Relaxed structures: Hg6SSe5

In Hg6SSe5, one Se atom in 10 (site 5 of 5) was replaced by P, Br or I. All runs used one cell of 24 atoms, in which the atoms and the lattice relaxed.

Hg6SSe5 (P1), relaxed in r2SCAN:
24
Lattice="2.5147 -4.3361 -7.0975 -2.5149 -4.3344 7.0964 -11.294 2.1674 0.0082" pbc="T T T"
Hg -8.684 -2.169 -7.032
Hg -6.299 -2.168 -3.624
Hg -2.469 -4.335 -3.512
Se -3.787 -2.168 -2.684
Se -7.528 -4.336 -2.644
Se 0.029 -4.335 -2.628
Se -7.528 -0.001 -2.643
Hg -3.799 -6.502 -0.025
Hg -7.594 -4.335 0.049
Hg -3.799 -2.167 -0.025
Hg -7.594 0 0.05
Hg -11.199 -2.168 0.065
S -8.768 -6.503 0.891
Se -1.252 -6.503 0.859
Se -5.055 -4.335 0.905
S -8.768 -2.168 0.892
Se -1.252 -2.168 0.859
Se -5.055 0 0.906
Hg -1.254 -6.502 3.513
Hg -8.814 -2.167 3.473
Hg -1.254 -2.167 3.514
Hg -4.984 -4.335 3.585
Se -6.302 -2.167 4.413
Se -2.485 -4.335 4.469

Hg6SSe5 (P1), relaxed in PBEsol:
24
Lattice="2.4944 -4.3005 -7.0396 -2.4943 -4.2975 7.0378 -11.2026 2.1496 0.0083" pbc="T T T"
Hg -8.613 -2.151 -6.981
Hg -6.245 -2.15 -3.598
Hg -2.457 -4.299 -3.492
Se -3.757 -2.15 -2.659
Se -7.465 -4.3 -2.622
Se 0.024 -4.3 -2.609
Se -7.465 -0.001 -2.621
Hg -3.758 -6.448 -0.018
Hg -7.538 -4.299 0.049
Hg -3.758 -2.149 -0.017
Hg -7.538 0 0.05
Hg -11.108 -2.15 0.058
S -8.698 -6.449 0.882
Se -1.238 -6.449 0.856
Se -5.015 -4.299 0.893
S -8.698 -2.15 0.883
Se -1.238 -2.15 0.857
Se -5.015 0 0.894
Hg -8.739 -2.149 3.441
Hg -1.241 -6.447 3.492
Hg -4.952 -4.298 3.547
Hg -1.241 -2.148 3.493
Se -2.471 -4.298 4.429
Se -6.252 -2.149 4.38

P substituting for Se (site 5 of 5) in Hg6SSe5 (P1), 1 in 10, relaxed in r2SCAN:
24
Lattice="2.4817 -4.3295 -7.0775 -2.4866 -4.2827 7.047 -11.2364 2.1467 -0.0132" pbc="T T T"
S -6.21 -2.213 -6.185
Hg -6.379 -1.984 -3.602
Hg -9.975 -4.33 -3.528
Hg -2.467 -4.293 -3.54
Se -7.451 -4.316 -2.694
Se -3.812 -2.174 -2.683
Se 0.014 -4.292 -2.633
Hg -7.558 -0.022 -0.203
Hg -3.795 -6.476 -0.056
Hg -11.106 -6.439 0.016
Hg -7.618 -4.308 -0.012
Hg -11.122 -2.185 0.045
Hg -3.721 -2.146 -0.016
Se -1.269 -6.465 0.858
Se -5.047 -4.303 0.854
S -8.708 -2.135 0.885
Se -1.215 -2.15 0.882
Se -5.058 -0.016 0.883
Hg -12.298 -4.292 3.531
Hg -4.989 -4.305 3.521
Hg -8.834 -2.305 3.487
P -9.995 -4.291 4.382
Se -2.49 -4.319 4.421
Se -6.274 -2.128 4.359

P substituting for Se (site 5 of 5) in Hg6SSe5 (P1), 1 in 10, relaxed in PBEsol:
24
Lattice="2.4614 -4.2921 -7.0166 -2.4655 -4.249 6.9886 -11.1428 2.1299 -0.0137" pbc="T T T"
S -6.163 -2.187 -6.13
Hg -6.316 -1.979 -3.565
Hg -9.886 -4.29 -3.503
Hg -2.454 -4.268 -3.509
Se -7.387 -4.282 -2.668
Se -3.779 -2.156 -2.662
Se 0.013 -4.258 -2.615
P -7.444 -0.009 -2.637
Hg -7.501 -0.007 -0.182
Hg -11.018 -6.388 0.011
Hg -3.749 -6.421 -0.048
Hg -7.552 -4.272 -0.007
Hg -11.027 -2.162 0.036
Hg -3.697 -2.127 -0.016
Se -5.005 -4.268 0.848
Se -1.25 -6.41 0.855
S -8.635 -2.116 0.873
Se -1.207 -2.133 0.871
Se -5.018 -0.012 0.874
Hg -8.761 -2.283 3.447
Hg -12.201 -4.259 3.505
Hg -4.946 -4.267 3.494
Se -6.229 -2.114 4.326
Se -2.465 -4.283 4.381

Br substituting for Se (site 5 of 5) in Hg6SSe5 (P1), 1 in 10, relaxed in r2SCAN:
24
Lattice="2.5355 -4.3605 -7.1527 -2.5369 -4.3885 7.1693 -11.3635 2.1854 0.0131" pbc="T T T"
Hg -8.764 -2.228 -7.05
Hg -6.188 -2.433 -3.726
Hg -2.472 -4.377 -3.519
Se -3.77 -2.156 -2.703
Se -7.626 -4.357 -2.612
Se 0.041 -4.407 -2.62
Hg -3.777 -6.554 -0.01
Hg -3.91 -2.207 -0.041
Hg -7.59 -4.399 0.124
Hg -11.282 -2.135 0.11
Hg -7.625 0 0.346
Se -1.316 -2.189 0.831
S -8.845 -6.553 0.902
Se -1.214 -6.558 0.854
Se -5.06 -4.395 0.931
S -8.827 -2.209 0.889
Se -5.049 0.016 0.918
Hg -1.631 -6.581 3.44
Hg -8.759 -1.945 3.435
Hg -1.279 -2.202 3.462
Hg -4.973 -4.356 3.614
Br -10.095 -4.381 4.504
Se -2.477 -4.35 4.547
Se -6.33 -2.203 4.467

Br substituting for Se (site 5 of 5) in Hg6SSe5 (P1), 1 in 10, relaxed in PBEsol:
24
Lattice="2.5127 -4.3216 -7.0888 -2.5124 -4.3513 7.107 -11.2598 2.1686 0.0119" pbc="T T T"
Hg -8.679 -2.197 -7
Hg -6.141 -2.389 -3.695
Hg 0.936 -2.172 -3.677
Hg -2.465 -4.33 -3.506
Se -3.74 -2.136 -2.667
Se 0.029 -4.368 -2.6
Se -7.549 -4.32 -2.591
Br -7.493 0.009 -2.641
Hg -3.745 -6.495 0.003
Hg -3.84 -2.188 -0.019
Hg -7.529 -4.35 0.112
Hg -11.182 -2.127 0.097
Hg -7.569 0.001 0.322
Se -1.287 -2.169 0.833
S -8.761 -6.489 0.891
Se -1.205 -6.504 0.852
Se -5.018 -4.352 0.921
S -8.751 -2.19 0.879
Se -5.009 0.012 0.9
Hg -1.263 -2.18 3.449
Hg -8.674 -1.948 3.407
Hg -4.94 -4.329 3.576
Se -6.264 -2.184 4.435
Se -2.46 -4.312 4.505

I substituting for Se (site 5 of 5) in Hg6SSe5 (P1), 1 in 10, relaxed in r2SCAN:
24
Lattice="2.5401 -4.3746 -7.1706 -2.5401 -4.403 7.1879 -11.4117 2.1944 0.0022" pbc="T T T"
Hg -8.793 -2.234 -7.069
Hg -6.158 -2.488 -3.754
Hg -2.433 -4.41 -3.498
Se -3.757 -2.186 -2.708
I -7.609 0.007 -2.682
Se -7.66 -4.367 -2.637
Se 0.067 -4.416 -2.625
Hg -3.829 -6.573 -0.017
Hg -3.914 -2.206 -0.038
Hg -7.624 -4.413 0.107
Hg -11.339 -2.143 0.11
Hg -7.635 -0.006 0.404
Se -1.246 -6.584 0.823
Se -1.315 -2.192 0.834
S -8.874 -6.579 0.899
Se -5.091 -4.398 0.921
S -8.868 -2.213 0.879
Se -5.053 0.011 0.949
Hg -1.726 -6.574 3.401
Hg -8.759 -1.9 3.412
Hg -1.28 -2.228 3.47
Hg -5.028 -4.368 3.604
Se -6.348 -2.195 4.473
Se -2.528 -4.35 4.558

I substituting for Se (site 5 of 5) in Hg6SSe5 (P1), 1 in 10, relaxed in PBEsol:
24
Lattice="2.5177 -4.3351 -7.1059 -2.5154 -4.3647 7.1247 -11.3043 2.1779 0.0026" pbc="T T T"
Hg -8.708 -2.203 -7.021
Hg -6.116 -2.442 -3.721
Hg -2.429 -4.356 -3.49
Se -3.73 -2.163 -2.673
I -7.539 0.008 -2.655
Se 0.053 -4.381 -2.603
Se -7.581 -4.329 -2.612
Hg -3.788 -6.512 -0.004
Hg -3.849 -2.19 -0.018
Hg -7.558 -4.363 0.101
Hg -11.234 -2.131 0.099
Hg -7.579 -0.002 0.38
Se -1.232 -6.528 0.823
Se -1.289 -2.172 0.834
S -8.789 -6.512 0.889
Se -5.044 -4.356 0.913
S -8.788 -2.194 0.872
Se -5.012 0.009 0.928
Hg -1.661 -6.521 3.396
Hg -8.672 -1.905 3.389
Hg -1.264 -2.202 3.454
Hg -4.989 -4.339 3.57
Se -6.279 -2.176 4.441
Se -2.505 -4.312 4.515
